Relaxed structures: MgPdCuO4

In MgPdCuO4, one Cu atom in 4 was replaced by Zn or Au. All runs used one cell of 28 atoms, in which the atoms and the lattice relaxed.

MgPdCuO4 (Imma), spin-polarized, relaxed in r2SCAN+D3(BJ):
{"group": "Imma", "cell": {"a": 5.733, "b": 5.946, "c": 8.97}, "sites": [["Cu", "4c", 0.25, 0.25, 0.25], ["Mg", "4e", 0, 0.25, 0.6551], ["O", "8h", 0, 0.0282, 0.2233], ["O", "8i", 0.2316, 0.25, 0.9827], ["Pd", "4a", 0, 0, 0]]}

MgPdCuO4 (Imma), spin-polarized, relaxed in HISS:
{"group": "Imma", "cell": {"a": 5.733, "b": 5.9, "c": 8.923}, "sites": [["Cu", "4c", 0.25, 0.25, 0.25], ["Mg", "4e", 0, 0.25, 0.6529], ["O", "8h", 0, 0.0264, 0.2208], ["O", "8i", 0.227, 0.25, 0.9846], ["Pd", "4a", 0, 0, 0]]}

Zn substituting for Cu in MgPdCuO4 (Imma), 1 in 4, spin-polarized, relaxed in r2SCAN:
{"group": "P2/m", "cell": {"a": 5.794, "b": 5.971, "c": 8.942, "beta": 90.09}, "sites": [["Cu", "1c", 0, 0, 0.5], ["Cu", "1e", 0.5, 0.5, 0], ["Cu", "1g", 0.5, 0, 0.5], ["Mg", "2m", 0.2546, 0, 0.9031], ["Mg", "2n", 0.2478, 0.5, 0.5988], ["O", "2m", 0.0214, 0, 0.2299], ["O", "2m", 0.4809, 0, 0.2396], ["O", "2n", 0.0164, 0.5, 0.2537], ["O", "2n", 0.4785, 0.5, 0.2688], ["O", "4o", 0.2468, 0.223, 0.4745], ["O", "4o", 0.2594, 0.2739, 0.0256], ["Pd", "4o", 0.2506, 0.2494, 0.2492], ["Zn", "1b", 0, 0.5, 0]]}

Zn substituting for Cu in MgPdCuO4 (Imma), 1 in 4, spin-polarized, relaxed in PBEsol:
{"group": "P2/m", "cell": {"a": 5.772, "b": 5.973, "c": 8.962, "beta": 90.03}, "sites": [["Cu", "1c", 0, 0, 0.5], ["Cu", "1e", 0.5, 0.5, 0], ["Cu", "1g", 0.5, 0, 0.5], ["Mg", "2m", 0.2555, 0, 0.9044], ["Mg", "2n", 0.2474, 0.5, 0.5975], ["O", "2m", 0.0225, 0, 0.2277], ["O", "2m", 0.4804, 0, 0.2397], ["O", "2n", 0.0167, 0.5, 0.2535], ["O", "2n", 0.4773, 0.5, 0.2707], ["O", "4o", 0.2459, 0.2212, 0.4727], ["O", "4o", 0.2611, 0.2757, 0.0268], ["Pd", "4o", 0.2506, 0.2493, 0.2491], ["Zn", "1b", 0, 0.5, 0]]}

Zn substituting for Cu in MgPdCuO4 (Imma), 1 in 4, spin-polarized, relaxed in r2SCAN+D3(BJ):
{"group": "P2/m", "cell": {"a": 5.772, "b": 5.954, "c": 8.906, "beta": 90.08}, "sites": [["Cu", "1c", 0, 0, 0.5], ["Cu", "1e", 0.5, 0.5, 0], ["Cu", "1g", 0.5, 0, 0.5], ["Mg", "2m", 0.2546, 0, 0.9027], ["Mg", "2n", 0.2476, 0.5, 0.5992], ["O", "2m", 0.0205, 0, 0.2306], ["O", "2m", 0.4815, 0, 0.2402], ["O", "2n", 0.0157, 0.5, 0.2532], ["O", "2n", 0.4793, 0.5, 0.2682], ["O", "4o", 0.2468, 0.2235, 0.4749], ["O", "4o", 0.2593, 0.2733, 0.0253], ["Pd", "4o", 0.2506, 0.2494, 0.2492], ["Zn", "1b", 0, 0.5, 0]]}

Zn substituting for Cu in MgPdCuO4 (Imma), 1 in 4, spin-polarized, relaxed in HISS:
{"group": "P2/m", "cell": {"a": 5.768, "b": 5.908, "c": 8.874, "beta": 90.15}, "sites": [["Cu", "1c", 0, 0, 0.5], ["Cu", "1e", 0.5, 0.5, 0], ["Cu", "1g", 0.5, 0, 0.5], ["Mg", "2m", 0.2536, 0, 0.9009], ["Mg", "2n", 0.2479, 0.5, 0.6004], ["O", "2m", 0.0248, 0, 0.2333], ["O", "2m", 0.4774, 0, 0.2405], ["O", "2n", 0.0215, 0.5, 0.2537], ["O", "2n", 0.4762, 0.5, 0.2655], ["O", "4o", 0.2475, 0.2249, 0.4723], ["O", "4o", 0.2584, 0.2716, 0.0282], ["Pd", "4o", 0.251, 0.2494, 0.2493], ["Zn", "1b", 0, 0.5, 0]]}

Au substituting for Cu in MgPdCuO4 (Imma), 1 in 4, spin-polarized, relaxed in r2SCAN:
{"group": "P2/m", "cell": {"a": 5.842, "b": 6.025, "c": 9.067, "beta": 90.74}, "sites": [["Au", "1d", 0.5, 0, 0], ["Cu", "1a", 0, 0, 0], ["Cu", "1f", 0, 0.5, 0.5], ["Cu", "1h", 0.5, 0.5, 0.5], ["Mg", "2m", 0.2505, 0, 0.5877], ["Mg", "2n", 0.2546, 0.5, 0.8987], ["O", "2m", 0.0137, 0, 0.2733], ["O", "2m", 0.4653, 0, 0.2945], ["O", "2n", 0.0195, 0.5, 0.2276], ["O", "2n", 0.4778, 0.5, 0.235], ["O", "4o", 0.246, 0.285, 0.4762], ["O", "4o", 0.2468, 0.2232, 0.0292], ["Pd", "4o", 0.2452, 0.2505, 0.2567]]}

Au substituting for Cu in MgPdCuO4 (Imma), 1 in 4, spin-polarized, relaxed in PBEsol:
{"group": "P2/m", "cell": {"a": 5.826, "b": 6.03, "c": 9.068, "beta": 90.56}, "sites": [["Au", "1d", 0.5, 0, 0], ["Cu", "1a", 0, 0, 0], ["Cu", "1f", 0, 0.5, 0.5], ["Cu", "1h", 0.5, 0.5, 0.5], ["Mg", "2m", 0.2497, 0, 0.5847], ["Mg", "2n", 0.2549, 0.5, 0.902], ["O", "2m", 0.0178, 0, 0.2761], ["O", "2m", 0.4643, 0, 0.297], ["O", "2n", 0.0229, 0.5, 0.2237], ["O", "2n", 0.476, 0.5, 0.2335], ["O", "4o", 0.2455, 0.2868, 0.4743], ["O", "4o", 0.2494, 0.2223, 0.0319], ["Pd", "4o", 0.2464, 0.2506, 0.2564]]}

Au substituting for Cu in MgPdCuO4 (Imma), 1 in 4, spin-polarized, relaxed in r2SCAN+D3(BJ):
{"group": "P2/m", "cell": {"a": 5.825, "b": 6.01, "c": 9.016, "beta": 90.76}, "sites": [["Au", "1d", 0.5, 0, 0], ["Cu", "1a", 0, 0, 0], ["Cu", "1f", 0, 0.5, 0.5], ["Cu", "1h", 0.5, 0.5, 0.5], ["Mg", "2m", 0.2504, 0, 0.588], ["Mg", "2n", 0.255, 0.5, 0.8985], ["O", "2m", 0.0129, 0, 0.2726], ["O", "2m", 0.4653, 0, 0.2946], ["O", "2n", 0.0188, 0.5, 0.2279], ["O", "2n", 0.4781, 0.5, 0.2354], ["O", "4o", 0.2459, 0.2848, 0.4769], ["O", "4o", 0.2467, 0.2237, 0.0285], ["Pd", "4o", 0.245, 0.2506, 0.2567]]}

Au substituting for Cu in MgPdCuO4 (Imma), 1 in 4, spin-polarized, relaxed in HISS:
{"group": "P2/m", "cell": {"a": 5.81, "b": 5.961, "c": 8.989, "beta": 90.92}, "sites": [["Au", "1d", 0.5, 0, 0], ["Cu", "1a", 0, 0, 0], ["Cu", "1f", 0, 0.5, 0.5], ["Cu", "1h", 0.5, 0.5, 0.5], ["Mg", "2m", 0.2503, 0, 0.592], ["Mg", "2n", 0.254, 0.5, 0.8954], ["O", "2m", 0.0165, 0, 0.2676], ["O", "2m", 0.4628, 0, 0.2888], ["O", "2n", 0.0203, 0.5, 0.2313], ["O", "2n", 0.479, 0.5, 0.2389], ["O", "4o", 0.2459, 0.2816, 0.4729], ["O", "4o", 0.2497, 0.2227, 0.0304], ["Pd", "4o", 0.2457, 0.2519, 0.2565]]}
